Relaxed structures: PbO

In PbO, a fraction x of the Pb atoms was replaced by Sr. Every composition used one cell of 8 atoms with 4 of these sites, and the atoms and the lattice relaxed.

SrPb3O4 (I4mm), relaxed in rVV10 (our DFT code):
{"group": "I4mm", "cell": {"a": 6.01, "c": 8.816}, "sites": [["O", "8c", 0.2432, 0.2432, 0.2483], ["Pb", "2a", 0, 0, 0.378], ["Pb", "4b", 0, 0.5, 0.1278], ["Sr", "2a", 0, 0, 0.873]]}

SrPb3O4 (I4mm), relaxed in LDA (SIESTA) (doubtful: it relaxed to a cell whose proportions differ from the given one's by over 8%):
{"group": "I4mm", "cell": {"a": 5.944, "c": 8.13}, "sites": [["O", "8c", 0.2427, 0.2427, 0.7521], ["Pb", "2a", 0, 0, 0.6129], ["Pb", "4b", 0, 0.5, 0.3793], ["Sr", "2a", 0, 0, 0.1202]]}

SrPbO2 (P4mm), relaxed in r2SCAN+rVV10 (our DFT code):
{"group": "P4mm", "cell": {"a": 4.303, "c": 3.773}, "sites": [["O", "2c", 0, 0.5, 0.9793], ["Pb", "1a", 0, 0, 0.7445], ["Sr", "1b", 0.5, 0.5, 0.2969]]}

SrPbO2 (P4mm), relaxed in rVV10 (our DFT code):
{"group": "P4mm", "cell": {"a": 4.39, "c": 3.854}, "sites": [["O", "2c", 0, 0.5, 0.9852], ["Pb", "1a", 0, 0, 0.7466], ["Sr", "1b", 0.5, 0.5, 0.283]]}

SrPbO2 (P4mm), relaxed in LDA (VASP):
{"group": "P4mm", "cell": {"a": 4.27, "c": 3.68}, "sites": [["O", "2c", 0, 0.5, 0.9808], ["Pb", "1a", 0, 0, 0.7379], ["Sr", "1b", 0.5, 0.5, 0.3006]]}

SrPbO2 (P4mm), relaxed in vdW-DF3-opt1 (Quantum ESPRESSO):
{"group": "P4mm", "cell": {"a": 4.32, "c": 3.742}, "sites": [["O", "2c", 0, 0.5, 0.9818], ["Pb", "1a", 0, 0, 0.7415], ["Sr", "1b", 0.5, 0.5, 0.2949]]}

Sr3PbO4 (I4mm), unstable to distortion according to a learned potential, relaxed in rVV10 (our DFT code):
{"group": "I4mm", "cell": {"a": 6.306, "c": 7.226}, "sites": [["O", "8c", 0.2431, 0.2431, 0.257], ["Pb", "2a", 0, 0, 0.3895], ["Sr", "2a", 0, 0, 0.8742], ["Sr", "4b", 0, 0.5, 0.1042]]}

Sr3PbO4 (I4mm), unstable to distortion according to a learned potential, relaxed in LDA (SIESTA):
{"group": "I4mm", "cell": {"a": 6.137, "c": 6.8}, "sites": [["O", "8c", 0.2429, 0.2429, 0.2577], ["Pb", "2a", 0, 0, 0.402], ["Sr", "2a", 0, 0, 0.8891], ["Sr", "4b", 0, 0.5, 0.089]]}

SrO (P4/nmm), relaxed in r2SCAN+rVV10 (our DFT code):
{"group": "P4/nmm", "origin": 2, "cell": {"a": 4.395, "c": 3.34}, "sites": [["O", "2a", 0.25, 0.75, 0], ["Sr", "2c", 0.25, 0.25, 0.68]]}

SrO (P4/nmm), relaxed in rVV10 (our DFT code):
{"group": "P4/nmm", "origin": 2, "cell": {"a": 4.465, "c": 3.455}, "sites": [["O", "2a", 0.25, 0.75, 0], ["Sr", "2c", 0.25, 0.25, 0.7003]]}
